Computed properties of RbKAuAs (Amm2)

This crystal was modelled from RbKAgP (P21/m) by replacing P by As, then replacing Ag by Au, then relaxing it anew from a structure of space group Amm2.

Method
r2SCAN: meta-GGA DFT (our DFT code), gave the structure
HSE06: hybrid DFT (our DFT code), at the r2SCAN geometry
PBEsol: plane-wave DFT (our DFT code), relaxed for itself
MACE-MPA-0: machine-learned potential, relaxed for itself

Computing times, on virtual CPUs of a shared AMD EPYC server
Method | k-points | One run
r2SCAN (our DFT code) | 4×4×4 | 58 s on 1 CPU
PBEsol (our DFT code) | 4×4×4 | 31 s on 1 CPU
OFR2 (VASP) | 4×4×4 | not given
r2SCAN+D3(BJ) (GPAW) | 4×4×4 | not given
DD-PBE0 (VASP) | 3×3×3 | not given
HSE06 (our DFT code) | 3×3×3 | 54 s on 1 CPU
MACE-MPA-0 | n/a | under 1 s on 1 CPU
One run is the wall time to compute the 8-atom cell from scratch, at fixed geometry with those k-points, plus any analysis of its bands, orbitals and charges, which differs between methods. One run of DD-PBE0 (VASP) leaves out the run for its permittivity.

Structure
The crystal is orthorhombic (Amm2). Its primitive cell in POSCAR format:
RbKAuAs
1.0
6.3968 0 0
0 5.1139 3.8304
0 -5.1139 3.8304
As K Rb Au
2 2 2 2
Direct
0 0.3857 0.3857
0.5 0.8887 0.8887
0.5 0.4646 0.1229
0.5 0.1229 0.4646
0 0.1571 0.8149
0 0.8149 0.1571
0.2521 0.6353 0.6353
0.7479 0.6353 0.6353

Stability
At 0 K, r2SCAN finds no imaginary vibration at the zone centre. In r2SCAN another structure, of space group P21/m, lies 5 meV/atom lower.

Properties
Property | r2SCAN | HSE06 | PBEsol | MACE-MPA-0
Band gap (eV) | 1.20 | 1.52 | 0.87 | n/a
Formation energy (eV/atom) | −0.611 | n/a | −0.464 | −0.494
Volume per atom (Å³) | 31.33 | n/a | 30.36 | 32.33
Bulk modulus (GPa) | n/a | n/a | 21 | 21
Harmonic-mean electron mass (m_e) | 0.339 | n/a | 0.294 | n/a
Harmonic-mean hole mass (m_e) | n/a | n/a | 1.36 | n/a
Shear modulus (GPa) | n/a | n/a | 9 | 8
Debye temperature from elasticity (K) | n/a | n/a | 138 | 128
Highest TO phonon at Γ (cm⁻¹) | 208 | n/a | 212 | 201

In r2SCAN the gap is direct.